Relaxed structures: KLiZnTe2

In KLiZnTe2, every K atom was replaced by Na, Rb or Cs. Each began in the structure of KLiZnTe2, and the atoms and the lattice relaxed within its symmetry.

KLiZnTe2 (I-4m2), relaxed in WC (GPAW):
{"group": "I-4m2", "cell": {"a": 4.339, "c": 14.663}, "sites": [["K", "2a", 0, 0, 0], ["Li", "2c", 0, 0.5, 0.25], ["Te", "4e", 0, 0, 0.3603], ["Zn", "2d", 0, 0.5, 0.75]]}

KLiZnTe2 (I-4m2), relaxed in r2SCAN (GPAW):
{"group": "I-4m2", "cell": {"a": 4.378, "c": 14.892}, "sites": [["K", "2a", 0, 0, 0], ["Li", "2c", 0, 0.5, 0.25], ["Te", "4e", 0, 0, 0.3582], ["Zn", "2d", 0, 0.5, 0.75]]}

KLiZnTe2 (I-4m2), relaxed in LDA (SIESTA):
{"group": "I-4m2", "cell": {"a": 4.247, "c": 14.35}, "sites": [["K", "2a", 0, 0, 0], ["Li", "2c", 0, 0.5, 0.25], ["Te", "4e", 0, 0, 0.3637], ["Zn", "2d", 0, 0.5, 0.75]]}

NaLiZnTe2 (I-4m2), unstable to distortion according to a learned potential, relaxed in r2SCAN (GPAW):
{"group": "I-4m2", "cell": {"a": 4.288, "c": 14.509}, "sites": [["Li", "2c", 0, 0.5, 0.25], ["Na", "2a", 0, 0, 0], ["Te", "4e", 0, 0, 0.364], ["Zn", "2d", 0, 0.5, 0.75]]}

NaLiZnTe2 (I-4m2), unstable to distortion according to a learned potential, relaxed in LDA (SIESTA):
{"group": "I-4m2", "cell": {"a": 4.159, "c": 14.121}, "sites": [["Li", "2c", 0, 0.5, 0.25], ["Na", "2a", 0, 0, 0], ["Te", "4e", 0, 0, 0.3687], ["Zn", "2d", 0, 0.5, 0.75]]}

RbLiZnTe2 (I-4m2), relaxed in r2SCAN (GPAW):
{"group": "I-4m2", "cell": {"a": 4.429, "c": 15.215}, "sites": [["Li", "2c", 0, 0.5, 0.25], ["Rb", "2a", 0, 0, 0], ["Te", "4e", 0, 0, 0.3545], ["Zn", "2d", 0, 0.5, 0.75]]}

RbLiZnTe2 (I-4m2), relaxed in LDA (SIESTA):
{"group": "I-4m2", "cell": {"a": 4.294, "c": 14.575}, "sites": [["Li", "2c", 0, 0.5, 0.25], ["Rb", "2a", 0, 0, 0], ["Te", "4e", 0, 0, 0.3602], ["Zn", "2d", 0, 0.5, 0.75]]}

CsLiZnTe2 (I-4m2), relaxed in WC (GPAW):
{"group": "I-4m2", "cell": {"a": 4.428, "c": 15.345}, "sites": [["Cs", "2a", 0, 0, 0], ["Li", "2c", 0, 0.5, 0.25], ["Te", "4e", 0, 0, 0.3526], ["Zn", "2d", 0, 0.5, 0.75]]}

CsLiZnTe2 (I-4m2), relaxed in LDA (SIESTA):
{"group": "I-4m2", "cell": {"a": 4.346, "c": 14.947}, "sites": [["Cs", "2a", 0, 0, 0], ["Li", "2c", 0, 0.5, 0.25], ["Te", "4e", 0, 0, 0.3557], ["Zn", "2d", 0, 0.5, 0.75]]}

RbLiZnTe2 (I-4m2), held on the lattice of KLiZnTe2, relaxed in PBEsol (VASP):
{"group": "I-4m2", "cell": {"a": 4.339, "c": 14.695}, "sites": [["Li", "2c", 0, 0.5, 0.25], ["Rb", "2a", 0, 0, 0], ["Te", "4e", 0, 0, 0.3587], ["Zn", "2d", 0, 0.5, 0.75]]}

RbLiZnTe2 (I-4m2), held on the lattice of KLiZnTe2, relaxed in r2SCAN (GPAW):
{"group": "I-4m2", "cell": {"a": 4.377, "c": 14.892}, "sites": [["Li", "2c", 0, 0.5, 0.25], ["Rb", "2a", 0, 0, 0], ["Te", "4e", 0, 0, 0.3567], ["Zn", "2d", 0, 0.5, 0.75]]}

RbLiZnTe2 (I-4m2), held on the lattice of KLiZnTe2, relaxed in LDA (SIESTA):
{"group": "I-4m2", "cell": {"a": 4.248, "c": 14.35}, "sites": [["Li", "2c", 0, 0.5, 0.25], ["Rb", "2a", 0, 0, 0], ["Te", "4e", 0, 0, 0.362], ["Zn", "2d", 0, 0.5, 0.75]]}
